Relaxed structures: PbSnSeTe

In PbSnSeTe, a fraction x of the Se atoms was replaced by S. Every composition used one cell of 8 atoms with 2 of these sites, and the atoms and the lattice relaxed.

PbSnSeTe (Pmm2), relaxed in SG4 (VASP):
{"group": "Pmm2", "cell": {"a": 4.353, "b": 6.208, "c": 8.719}, "sites": [["Pb", "1a", 0, 0, 0.011], ["Pb", "1a", 0, 0, 0.4843], ["Se", "1b", 0, 0.5, 0.0003], ["Se", "1c", 0.5, 0, 0.2477], ["Sn", "1d", 0.5, 0.5, 0.2404], ["Sn", "1d", 0.5, 0.5, 0.7664], ["Te", "1b", 0, 0.5, 0.5015], ["Te", "1c", 0.5, 0, 0.7484]]}

PbSnSeTe (Pmm2), relaxed in LDA (GPAW):
{"group": "Pmm2", "cell": {"a": 4.324, "b": 6.163, "c": 8.654}, "sites": [["Pb", "1a", 0, 0, 0.0128], ["Pb", "1a", 0, 0, 0.487], ["Se", "1b", 0, 0.5, 0.9953], ["Se", "1c", 0.5, 0, 0.247], ["Sn", "1d", 0.5, 0.5, 0.2438], ["Sn", "1d", 0.5, 0.5, 0.7696], ["Te", "1b", 0, 0.5, 0.4965], ["Te", "1c", 0.5, 0, 0.7481]]}

PbSnSeTe (Pmm2), relaxed in MS2 (VASP):
{"group": "Pmm2", "cell": {"a": 4.374, "b": 6.237, "c": 8.777}, "sites": [["Pb", "1a", 0, 0, 0.012], ["Pb", "1a", 0, 0, 0.4872], ["Se", "1b", 0, 0.5, 0.9923], ["Se", "1c", 0.5, 0, 0.2464], ["Sn", "1d", 0.5, 0.5, 0.2476], ["Sn", "1d", 0.5, 0.5, 0.7717], ["Te", "1b", 0, 0.5, 0.4951], ["Te", "1c", 0.5, 0, 0.7476]]}

Pb2Sn2SeSTe2 (Pmm2), unstable to distortion according to a learned potential, relaxed in PBEsol (VASP):
{"group": "Pmm2", "cell": {"a": 4.327, "b": 6.199, "c": 8.75}, "sites": [["Pb", "1a", 0, 0, 0.0115], ["Pb", "1a", 0, 0, 0.4862], ["S", "1b", 0, 0.5, 0.9881], ["Se", "1c", 0.5, 0, 0.2446], ["Sn", "1d", 0.5, 0.5, 0.2444], ["Sn", "1d", 0.5, 0.5, 0.7869], ["Te", "1b", 0, 0.5, 0.4918], ["Te", "1c", 0.5, 0, 0.7465]]}

Pb2Sn2SeSTe2 (Pmm2), unstable to distortion according to a learned potential, relaxed in SG4 (VASP):
{"group": "Pmm2", "cell": {"a": 4.314, "b": 6.173, "c": 8.684}, "sites": [["Pb", "1a", 0, 0, 0.0104], ["Pb", "1a", 0, 0, 0.4844], ["S", "1b", 0, 0.5, 0.9914], ["Se", "1c", 0.5, 0, 0.2451], ["Sn", "1d", 0.5, 0.5, 0.2418], ["Sn", "1d", 0.5, 0.5, 0.7849], ["Te", "1b", 0, 0.5, 0.4955], ["Te", "1c", 0.5, 0, 0.7465]]}

Pb2Sn2SeSTe2 (Pmm2), unstable to distortion according to a learned potential, relaxed in LDA (GPAW):
{"group": "Pmm2", "cell": {"a": 4.282, "b": 6.129, "c": 8.636}, "sites": [["Pb", "1a", 0, 0, 0.0117], ["Pb", "1a", 0, 0, 0.4868], ["S", "1b", 0, 0.5, 0.9888], ["Se", "1c", 0.5, 0, 0.245], ["Sn", "1d", 0.5, 0.5, 0.2432], ["Sn", "1d", 0.5, 0.5, 0.7853], ["Te", "1b", 0, 0.5, 0.4922], ["Te", "1c", 0.5, 0, 0.747]]}

Pb2Sn2SeSTe2 (Pmm2), unstable to distortion according to a learned potential, relaxed in MS2 (VASP):
{"group": "Pmm2", "cell": {"a": 4.329, "b": 6.206, "c": 8.785}, "sites": [["Pb", "1a", 0, 0, 0.0109], ["Pb", "1a", 0, 0, 0.487], ["S", "1b", 0, 0.5, 0.9845], ["Se", "1c", 0.5, 0, 0.2451], ["Sn", "1d", 0.5, 0.5, 0.2477], ["Sn", "1d", 0.5, 0.5, 0.7863], ["Te", "1b", 0, 0.5, 0.4913], ["Te", "1c", 0.5, 0, 0.7472]]}

PbSnSTe (Pmm2), unstable to distortion according to a learned potential, relaxed in r2SCAN (VASP):
{"group": "Pmm2", "cell": {"a": 4.327, "b": 6.256, "c": 8.856}, "sites": [["Pb", "1a", 0, 0, 0.022], ["Pb", "1a", 0, 0, 0.4823], ["S", "1b", 0, 0.5, 0.9815], ["S", "1c", 0.5, 0, 0.244], ["Sn", "1d", 0.5, 0.5, 0.2478], ["Sn", "1d", 0.5, 0.5, 0.7898], ["Te", "1b", 0, 0.5, 0.4847], ["Te", "1c", 0.5, 0, 0.7478]]}

PbSnSTe (Pmm2), unstable to distortion according to a learned potential, relaxed in PBEsol (VASP):
{"group": "Pmm2", "cell": {"a": 4.287, "b": 6.165, "c": 8.625}, "sites": [["Pb", "1a", 0, 0, 0.018], ["Pb", "1a", 0, 0, 0.4758], ["S", "1b", 0, 0.5, 0.9943], ["S", "1c", 0.5, 0, 0.2445], ["Sn", "1d", 0.5, 0.5, 0.2405], ["Sn", "1d", 0.5, 0.5, 0.7834], ["Te", "1b", 0, 0.5, 0.4966], ["Te", "1c", 0.5, 0, 0.7469]]}

PbSnSTe (Pmm2), unstable to distortion according to a learned potential, relaxed in SG4 (VASP):
{"group": "Pmm2", "cell": {"a": 4.273, "b": 6.14, "c": 8.575}, "sites": [["Pb", "1a", 0, 0, 0.0168], ["Pb", "1a", 0, 0, 0.4737], ["S", "1b", 0, 0.5, 0.9973], ["S", "1c", 0.5, 0, 0.2444], ["Sn", "1d", 0.5, 0.5, 0.2391], ["Sn", "1d", 0.5, 0.5, 0.7823], ["Te", "1b", 0, 0.5, 0.5003], ["Te", "1c", 0.5, 0, 0.7461]]}

PbSnSTe (Pmm2), unstable to distortion according to a learned potential, relaxed in MS2 (VASP):
{"group": "Pmm2", "cell": {"a": 4.294, "b": 6.174, "c": 8.663}, "sites": [["Pb", "1a", 0, 0, 0.0179], ["Pb", "1a", 0, 0, 0.478], ["S", "1b", 0, 0.5, 0.9898], ["S", "1c", 0.5, 0, 0.2448], ["Sn", "1d", 0.5, 0.5, 0.2439], ["Sn", "1d", 0.5, 0.5, 0.7835], ["Te", "1b", 0, 0.5, 0.4946], ["Te", "1c", 0.5, 0, 0.7474]]}
